Crystal record: MgCu3S3Te (P3m1)

MgCu3S3Te was built from MgZn3S3Te (P3m1; itself made from ZnS by substitution) by replacing Zn by Cu.

How was it computed?
We optimised the atoms and lattice with plane-wave r2SCAN in VASP, keeping the symmetry. For comparison we relaxed it with PBEsol (VASP) and the machine-learned potential PET-OMat-S.

Computing times, on virtual CPUs of a shared Intel Xeon server
Method | k-points | One run
r2SCAN (VASP) | 9×9×1 | 5.5 min on 6 CPUs
PBEsol (VASP) | 9×9×1 | 3.7 min on 2 CPUs
HSE06 (VASP) | 5×5×1 | 9.4 min on 16 CPUs
PET-OMat-S | n/a | under 1 s on 1 CPU
One run is the wall time to compute the 16-atom cell from scratch, at fixed geometry with those k-points, plus any analysis of its bands, orbitals and charges, which differs between methods.

The formation energy's elemental references include the S8 molecule. The density of states is a broadened average over interpolated bands, and can be 20% or more from the value at the Fermi level itself.

Where are the atoms?
data_MgCu3S3Te
_symmetry_space_group_name_H-M 'P3m1'
_symmetry_Int_Tables_number 156
_cell_length_a 3.806
_cell_length_b 3.806
_cell_length_c 25.974
_cell_angle_alpha 90
_cell_angle_beta 90
_cell_angle_gamma 120
loop_
_atom_site_label
_atom_site_fract_x
_atom_site_fract_y
_atom_site_fract_z
Mg1 0 0 0.9946
Mg2 0 0 0.4905
S1 0.6667 0.3333 0.458
S2 0 0 0.3425
S3 0 0 0.0895
S4 0.6667 0.3333 0.9599
S5 0.3333 0.6667 0.7358
S6 0 0 0.847
Cu1 0.6667 0.3333 0.3685
Cu2 0.3333 0.6667 0.1091
Cu3 0 0 0.2586
Cu4 0.6667 0.3333 0.8722
Cu5 0.3333 0.6667 0.6512
Cu6 0 0 0.7606
Te1 0.3333 0.6667 0.2103
Te2 0 0 0.6018

What does the calculation predict?
Formation energy (eV/atom): r2SCAN gives −0.503, PBEsol gives −0.396, PET-OMat-S gives −0.406
Volume per atom (Å³): r2SCAN gives 20.36, PBEsol gives 19.92, PET-OMat-S gives 20.76
Bulk modulus (GPa): PET-OMat-S gives 64
Density of states within 0.4 eV of E_F (states/eV per atom): r2SCAN gives 0.64, PBEsol gives 0.63

It has no band gap in r2SCAN, and the states at the Fermi level are mainly Cu d and S p.

What is known of its stability?
At 0 K, PET-OMat-S finds no imaginary vibration in a supercell of 64 atoms.